Relaxed structures: SiC

The amount of Ir in SiC was varied, by putting it in place of one Si atom (site 3 of 4) in cells of 48 and 16 atoms. In each cell the atoms and the lattice relaxed.

SiC (P63mc), relaxed in mBEEF (VASP):
{"group": "P6_3mc", "cell": {"a": 3.07, "c": 20.078}, "sites": [["C", "2a", 0, 0, 0.0939], ["C", "2b", "1/3", "2/3", 0.2187], ["C", "2b", "1/3", "2/3", 0.4689], ["C", "2b", "1/3", "2/3", 0.8441], ["Si", "2a", 0, 0, 0.0001], ["Si", "2b", "1/3", "2/3", 0.125], ["Si", "2b", "1/3", "2/3", 0.3752], ["Si", "2b", "1/3", "2/3", 0.7501]]}

SiC (P63mc), relaxed in B3LYP (VASP):
{"group": "P6_3mc", "cell": {"a": 3.092, "c": 20.242}, "sites": [["C", "2a", 0, 0, 0.0938], ["C", "2b", "1/3", "2/3", 0.2187], ["C", "2b", "1/3", "2/3", 0.4689], ["C", "2b", "1/3", "2/3", 0.8441], ["Si", "2a", 0, 0, 0.0001], ["Si", "2b", "1/3", "2/3", 0.125], ["Si", "2b", "1/3", "2/3", 0.3752], ["Si", "2b", "1/3", "2/3", 0.7501]]}

Ir substituting for Si (site 3 of 4) in SiC (P63mc), 4.17% Ir, relaxed in r2SCAN (VASP):
{"group": "P31m", "cell": {"a": 5.354, "c": 20.2}, "sites": [["C", "1a", 0, 0, 0.1556], ["C", "1a", 0, 0, 0.5262], ["C", "1a", 0, 0, 0.7807], ["C", "2b", "1/3", "2/3", 0.1557], ["C", "2b", "1/3", "2/3", 0.53], ["C", "2b", "1/3", "2/3", 0.7834], ["C", "3c", 0, 0.3328, 0.907], ["C", "3c", 0, 0.3341, 0.4048], ["C", "3c", 0, 0.6419, 0.658], ["C", "3c", 0, 0.6665, 0.0314], ["C", "3c", 0, 0.6669, 0.2805], ["Ir", "1a", 0, 0, 0.6266], ["Si", "1a", 0, 0, 0.2494], ["Si", "1a", 0, 0, 0.8755], ["Si", "2b", "1/3", "2/3", 0.2495], ["Si", "2b", "1/3", "2/3", 0.6231], ["Si", "2b", "1/3", "2/3", 0.8765], ["Si", "3c", 0, 0.3329, 0.0005], ["Si", "3c", 0, 0.336, 0.4985], ["Si", "3c", 0, 0.6615, 0.7515], ["Si", "3c", 0, 0.6666, 0.1249], ["Si", "3c", 0, 0.667, 0.3741]]}

Ir substituting for Si (site 3 of 4) in SiC (P63mc), 4.17% Ir, relaxed in PBEsol (VASP):
{"group": "P31m", "cell": {"a": 5.356, "c": 20.22}, "sites": [["C", "1a", 0, 0, 0.1557], ["C", "1a", 0, 0, 0.5261], ["C", "1a", 0, 0, 0.7812], ["C", "2b", "1/3", "2/3", 0.1557], ["C", "2b", "1/3", "2/3", 0.5299], ["C", "2b", "1/3", "2/3", 0.7833], ["C", "3c", 0, 0.3329, 0.907], ["C", "3c", 0, 0.3341, 0.4048], ["C", "3c", 0, 0.6458, 0.6579], ["C", "3c", 0, 0.6665, 0.0315], ["C", "3c", 0, 0.6669, 0.2806], ["Ir", "1a", 0, 0, 0.6256], ["Si", "1a", 0, 0, 0.2494], ["Si", "1a", 0, 0, 0.8758], ["Si", "2b", "1/3", "2/3", 0.2495], ["Si", "2b", "1/3", "2/3", 0.6229], ["Si", "2b", "1/3", "2/3", 0.8765], ["Si", "3c", 0, 0.333, 0.0006], ["Si", "3c", 0, 0.3364, 0.4984], ["Si", "3c", 0, 0.6628, 0.7516], ["Si", "3c", 0, 0.6666, 0.125], ["Si", "3c", 0, 0.6671, 0.3741]]}

Ir substituting for Si (site 3 of 4) in SiC (P63mc), 4.17% Ir, relaxed in mBEEF (VASP):
{"group": "P31m", "cell": {"a": 5.337, "c": 20.132}, "sites": [["C", "1a", 0, 0, 0.1558], ["C", "1a", 0, 0, 0.5264], ["C", "1a", 0, 0, 0.7805], ["C", "2b", "1/3", "2/3", 0.1558], ["C", "2b", "1/3", "2/3", 0.53], ["C", "2b", "1/3", "2/3", 0.783], ["C", "3c", 0, 0.3328, 0.9067], ["C", "3c", 0, 0.334, 0.4051], ["C", "3c", 0, 0.6425, 0.6577], ["C", "3c", 0, 0.6665, 0.0313], ["C", "3c", 0, 0.6669, 0.2808], ["Ir", "1a", 0, 0, 0.6265], ["Si", "1a", 0, 0, 0.2497], ["Si", "1a", 0, 0, 0.8753], ["Si", "2b", "1/3", "2/3", 0.2498], ["Si", "2b", "1/3", "2/3", 0.623], ["Si", "2b", "1/3", "2/3", 0.8761], ["Si", "3c", 0, 0.333, 0.0004], ["Si", "3c", 0, 0.3359, 0.4988], ["Si", "3c", 0, 0.6619, 0.7511], ["Si", "3c", 0, 0.6666, 0.125], ["Si", "3c", 0, 0.667, 0.3744]]}

Ir substituting for Si (site 3 of 4) in SiC (P63mc), 12.5% Ir, spin-polarized, relaxed in r2SCAN (VASP):
16
Lattice="3.0727 0 0 -1.5364 2.661 0 0 0 20.6733" pbc="T T T"
C 0 0 1.825
Si 0 1.774 2.448
C 0 1.774 4.346
Si 1.536 0.887 4.969
C 1.536 0.887 6.877
Ir 0 1.774 7.842
C 0 1.774 9.952
Si 0 0 10.526
C 0 0 12.434
Si 1.536 0.887 13.051
C 1.536 0.887 14.944
Si 0 1.774 15.572
C 0 1.774 17.469
Si 1.536 0.887 18.091
C 1.536 0.887 19.982
Si 0 0 20.606

Ir substituting for Si (site 3 of 4) in SiC (P63mc), 12.5% Ir, spin-polarized, relaxed in PBEsol (VASP):
16
Lattice="3.0726 0 0 -1.5363 2.6609 0 0 0 20.6702" pbc="T T T"
C 0 0 1.829
Si 0 1.774 2.453
C 0 1.774 4.354
Si 1.536 0.887 4.977
C 1.536 0.887 6.89
Ir 0 1.774 7.847
C 0 1.774 9.935
Si 0 0 10.516
C 0 0 12.423
Si 1.536 0.887 13.042
C 1.536 0.887 14.936
Si 0 1.774 15.566
C 0 1.774 17.464
Si 1.536 0.887 18.088
C 1.536 0.887 19.98
Si 0 0 20.606

Ir substituting for Si (site 3 of 4) in SiC (P63mc), 12.5% Ir, spin-polarized, relaxed in mBEEF (VASP):
16
Lattice="3.062 0 0 -1.531 2.6517 0 0 0 20.5985" pbc="T T T"
C 0 0 1.823
Si 0 1.768 2.444
C 0 1.768 4.336
Si 1.531 0.884 4.956
C 1.531 0.884 6.861
Ir 0 1.768 7.814
C 0 1.768 9.91
Si 0 0 10.48
C 0 0 12.383
Si 1.531 0.884 12.999
C 1.531 0.884 14.886
Si 0 1.768 15.512
C 0 1.768 17.403
Si 1.531 0.884 18.024
C 1.531 0.884 19.911
Si 0 0 20.535
